Relaxed structures: ZrRhSb

Biaxial strain was applied to ZrRhSb in the (110) plane. Positive strain is tensile. Indices refer to the conventional cell of the ordered crystal (F-43m). The atoms and the rest of the lattice relaxed, so that the only stress is the imposed one.

ZrRhSb (F-43m), relaxed in SCAN+rVV10 (VASP):
{"group": "F-43m", "cell": {"a": 6.258}, "sites": [["Rh", "4c", 0.25, 0.25, 0.25], ["Sb", "4b", 0, 0, 0.5], ["Zr", "4a", 0, 0, 0]]}

ZrRhSb (F-43m), +0.5% biaxial strain in the (110) plane, relaxed in r2SCAN (VASP):
{"group": "Imm2", "cell": {"a": 4.435, "b": 4.476, "c": 6.33}, "sites": [["Rh", "2b", 0, 0.5, 0.7497], ["Sb", "2a", 0, 0, 0.5008], ["Zr", "2a", 0, 0, 0.9995]]}

ZrRhSb (F-43m), +0.5% biaxial strain in the (110) plane, relaxed in PBEsol (Quantum ESPRESSO):
{"group": "Imm2", "cell": {"a": 4.401, "b": 4.442, "c": 6.282}, "sites": [["Rh", "2b", 0, 0.5, 0.2503], ["Sb", "2a", 0, 0, 0.4992], ["Zr", "2a", 0, 0, 0.0005]]}

ZrRhSb (F-43m), +0.5% biaxial strain in the (110) plane, relaxed in SCAN+rVV10 (VASP):
{"group": "Imm2", "cell": {"a": 4.407, "b": 4.447, "c": 6.289}, "sites": [["Rh", "2b", 0, 0.5, 0.7499], ["Sb", "2a", 0, 0, 0.5007], ["Zr", "2a", 0, 0, 0.9995]]}

ZrRhSb (F-43m), +1% biaxial strain in the (110) plane, relaxed in r2SCAN (VASP):
{"group": "Imm2", "cell": {"a": 4.416, "b": 4.498, "c": 6.361}, "sites": [["Rh", "2b", 0, 0.5, 0.7495], ["Sb", "2a", 0, 0, 0.5015], ["Zr", "2a", 0, 0, 0.999]]}

ZrRhSb (F-43m), +1% biaxial strain in the (110) plane, relaxed in PBEsol (Quantum ESPRESSO):
{"group": "Imm2", "cell": {"a": 4.382, "b": 4.464, "c": 6.313}, "sites": [["Rh", "2b", 0, 0.5, 0.7494], ["Sb", "2a", 0, 0, 0.5017], ["Zr", "2a", 0, 0, 0.9989]]}

ZrRhSb (F-43m), +1% biaxial strain in the (110) plane, relaxed in SCAN+rVV10 (VASP):
{"group": "Imm2", "cell": {"a": 4.388, "b": 4.469, "c": 6.32}, "sites": [["Rh", "2b", 0, 0.5, 0.7497], ["Sb", "2a", 0, 0, 0.5014], ["Zr", "2a", 0, 0, 0.9989]]}

ZrRhSb (F-43m), +1.5% biaxial strain in the (110) plane, relaxed in r2SCAN (VASP):
{"group": "Imm2", "cell": {"a": 4.397, "b": 4.52, "c": 6.393}, "sites": [["Rh", "2b", 0, 0.5, 0.7492], ["Sb", "2a", 0, 0, 0.5023], ["Zr", "2a", 0, 0, 0.9985]]}

ZrRhSb (F-43m), +1.5% biaxial strain in the (110) plane, relaxed in PBEsol (Quantum ESPRESSO):
{"group": "Imm2", "cell": {"a": 4.362, "b": 4.486, "c": 6.344}, "sites": [["Rh", "2b", 0, 0.5, 0.7492], ["Sb", "2a", 0, 0, 0.5025], ["Zr", "2a", 0, 0, 0.9983]]}

ZrRhSb (F-43m), +1.5% biaxial strain in the (110) plane, relaxed in SCAN+rVV10 (VASP):
{"group": "Imm2", "cell": {"a": 4.371, "b": 4.491, "c": 6.351}, "sites": [["Rh", "2b", 0, 0.5, 0.7495], ["Sb", "2a", 0, 0, 0.5021], ["Zr", "2a", 0, 0, 0.9984]]}

ZrRhSb (F-43m), +1.5% biaxial strain in the (110) plane, other dimensions held, relaxed in r2SCAN (VASP):
{"group": "Imm2", "cell": {"a": 4.454, "b": 4.52, "c": 6.393}, "sites": [["Rh", "2b", 0, 0.5, 0.7495], ["Sb", "2a", 0, 0, 0.5012], ["Zr", "2a", 0, 0, 0.9993]]}

ZrRhSb (F-43m), +1.5% biaxial strain in the (110) plane, other dimensions held, relaxed in PBEsol (Quantum ESPRESSO):
{"group": "Imm2", "cell": {"a": 4.42, "b": 4.486, "c": 6.344}, "sites": [["Rh", "2b", 0, 0.5, 0.7495], ["Sb", "2a", 0, 0, 0.5013], ["Zr", "2a", 0, 0, 0.9992]]}

ZrRhSb (F-43m), +1.5% biaxial strain in the (110) plane, other dimensions held, relaxed in SCAN+rVV10 (VASP):
{"group": "Imm2", "cell": {"a": 4.425, "b": 4.491, "c": 6.351}, "sites": [["Rh", "2b", 0, 0.5, 0.7498], ["Sb", "2a", 0, 0, 0.5011], ["Zr", "2a", 0, 0, 0.9992]]}
